Monoclinic Na2Li2ZrS3O from first principles

Na2Li2ZrS3O was built from Na2Li2ZrO4 (C2/m) by replacing 75% of the O by S in an ordered pattern.

How was it computed?
Structure relaxed by HSE06 in the program VASP. Relaxed separately: r2SCAN (VASP) and the machine-learned potential MACE-MPA-0+D3(BJ).

Computing times, on virtual CPUs of a shared Intel Xeon server
Method | k-points | One run
HSE06 (VASP) | 4×4×4 | 18 min on 16 CPUs
r2SCAN (VASP) | 8×8×8 | 4.4 min on 8 CPUs
TASK (VASP) | 8×8×8 | 7.6 min on 4 CPUs
MACE-MPA-0+D3(BJ) | n/a | under 1 s on 1 CPU
One run is the wall time to compute the 9-atom cell from scratch, at fixed geometry with those k-points, plus any analysis of its bands, orbitals and charges, which differs between methods. Semilocal runs correct the energies, forces and stresses of HSE06 (VASP) for a coarse k-mesh, and a single run's time leaves them out.

An atom moved by 1.0 Å as the cell relaxed, so its bonds may not be those that it was built with. The cell's proportions changed by 59% as it relaxed. The formation energy's elemental references include the S8 molecule. The HSE06 k-mesh is coarse, which can put its gap about 0.1 eV off.

Where are the atoms?
data_Na2Li2ZrS3O
_symmetry_space_group_name_H-M 'Cm'
_symmetry_Int_Tables_number 8
_cell_length_a 13.158
_cell_length_b 3.617
_cell_length_c 7.95
_cell_angle_alpha 90
_cell_angle_beta 122.08
_cell_angle_gamma 90
loop_
_atom_site_label
_atom_site_fract_x
_atom_site_fract_y
_atom_site_fract_z
Li1 0.3117 0 0.6921
Li2 0.6938 0 0.3763
S1 0.0816 0 0.3878
S2 0.8986 0 0.6317
S3 0.6666 0 0.057
O1 0.4166 0 0.9781
Na1 0.566 0 0.6533
Na2 0.3613 0 0.2151
Zr1 0.0039 0 0.0087

What does the calculation predict?
Property | HSE06 | r2SCAN | MACE-MPA-0+D3(BJ)
Band gap (eV) | 2.93 | 2.26 | n/a
Formation energy (eV/atom) | −1.743 | −1.859 | −1.733
Volume per atom (Å³) | 17.81 | 17.71 | 17.08
Bulk modulus (GPa) | n/a | n/a | 45

In HSE06 the gap is indirect; the valence edge is mainly S p.

What is known of its stability?
At 0 K, MACE-MPA-0+D3(BJ) finds no imaginary vibration in a supercell of 36 atoms.